Computed properties of Ca2ZrSnTe6 (P21/c)

Ca2ZrSnTe6 was derived from Ca2ZrSnS6 (P21/c; itself made from BaZrS3 by substitution) by replacing S by Te.

Structure relaxed by r2SCAN in the program VASP. Also run on that structure: LAK (VASP). Relaxed separately: PBEsol (VASP) and the machine-learned potential MACE-MPA-0.

Computing times, on virtual CPUs of a shared Intel Xeon server
Method | k-points | One run
r2SCAN (VASP) | 6×4×3 | 7 min on 16 CPUs
PBEsol (VASP) | 6×4×3 | 3.3 min on 16 CPUs
LAK (VASP) | 6×4×3 | 14 min on 16 CPUs
MACE-MPA-0 | n/a | under 1 s on 1 CPU
One run is the wall time to compute the 20-atom cell from scratch, at fixed geometry with those k-points, plus any analysis of its bands, orbitals and charges, which differs between methods.

A machine-learned potential finds that this structure, once disturbed, distorts and gains at least 23 meV per atom. The density of states is a broadened average over interpolated bands, and can be 20% or more from the value at the Fermi level itself.

data_Ca2ZrSnTe6
_symmetry_space_group_name_H-M 'P21/c'
_symmetry_Int_Tables_number 14
_cell_length_a 7.483
_cell_length_b 8.028
_cell_length_c 12.906
_cell_angle_alpha 90
_cell_angle_beta 123.84
_cell_angle_gamma 90
loop_
_atom_site_label
_atom_site_fract_x
_atom_site_fract_y
_atom_site_fract_z
Te1 0.1004 0.4587 0.2541
Te2 0.2446 0.8247 0.0683
Te3 0.4013 0.3132 0.0699
Ca1 0.3003 0.1137 0.2556
Zr1 0.5 0 0
Sn1 0 0 0.5

At 0 K, MACE-MPA-0 finds a vibration that is very soft or unstable.

Property | Method and value
Formation energy (eV/atom) | r2SCAN gives −1.007, PBEsol gives −0.848, MACE-MPA-0 gives −0.877
Volume per atom (Å³) | r2SCAN gives 32.20, PBEsol gives 30.63, MACE-MPA-0 gives 32.50
Bulk modulus (GPa) | MACE-MPA-0 gives 27
Density of states within 0.4 eV of E_F (states/eV per atom) | r2SCAN gives 0.39, PBEsol gives 0.43, LAK gives 0.33

It has no band gap in r2SCAN, and the states at the Fermi level are mainly Te p.